BaGa2ZrO6 (P4/mmm)

This crystal was derived from BaAl2ZrO6 (P4/mmm; itself made from LaAlO3 by substitution) by replacing Al by Ga.

We optimised the atoms and lattice with plane-wave PBEsol in our DFT code, keeping the symmetry. We then ran the hybrid PBE0@PBE (GPAW) on the result. For comparison we relaxed it with the machine-learned potential PET-OMat-S and r2SCAN (our DFT code).

Computing times, on virtual CPUs of a shared Intel Xeon (Granite Rapids) server
Method | k-points | One run
PBEsol (our DFT code) | 8×8×4 | 18 s on 1 CPU
r2SCAN (our DFT code) | 8×8×4 | 38 s on 1 CPU
PBE0@PBE (GPAW) | 5×5×2 | not given
PET-OMat-S | n/a | under 1 s on 1 CPU
One run is the wall time to compute the 10-atom cell from scratch, at fixed geometry with those k-points, plus any analysis of its bands, orbitals and charges, which differs between methods.

A machine-learned potential finds that this structure, once disturbed, distorts and gains at least 212 meV per atom. In PBEsol, the valence edge lies off the points of symmetry and was only roughly located, which at times puts the hole mass 10% or more off.

The crystal is tetragonal (P4/mmm). Its primitive cell in POSCAR format:
BaGa2ZrO6
1.0
3.8176 0 0
0 3.8176 0
0 0 7.7018
O Ga Zr Ba
6 2 1 1
Direct
0.5 0 0.7058
0 0.5 0.7058
0 0 0
0.5 0 0.2942
0 0.5 0.2942
0 0 0.5
0 0 0.745
0 0 0.255
0.5 0.5 0.5
0.5 0.5 0

Property | Method and value
Band gap (eV) | PBEsol gives 1.57, PBE0@PBE gives 4.14, r2SCAN gives 1.94
Formation energy (eV/atom) | PBEsol gives −2.299, r2SCAN gives −2.461
Volume per atom (Å³) | PBEsol gives 11.22, PET-OMat-S gives 11.76, r2SCAN gives 11.30
Bulk modulus (GPa) | PET-OMat-S gives 165
Harmonic-mean electron mass (m_e) | PBEsol gives 0.608, r2SCAN gives 0.680
Harmonic-mean hole mass (m_e) | PBEsol gives 1.09, r2SCAN gives 1.16
Highest TO phonon at Γ (cm⁻¹) | PBEsol gives 784, PET-OMat-S gives 758

In PBEsol the gap is indirect; the valence edge is mainly O p; the conduction edge is mainly Zr d.

At 0 K, PBEsol finds it unstable, with imaginary vibration at the zone centre (down to 279i cm⁻¹).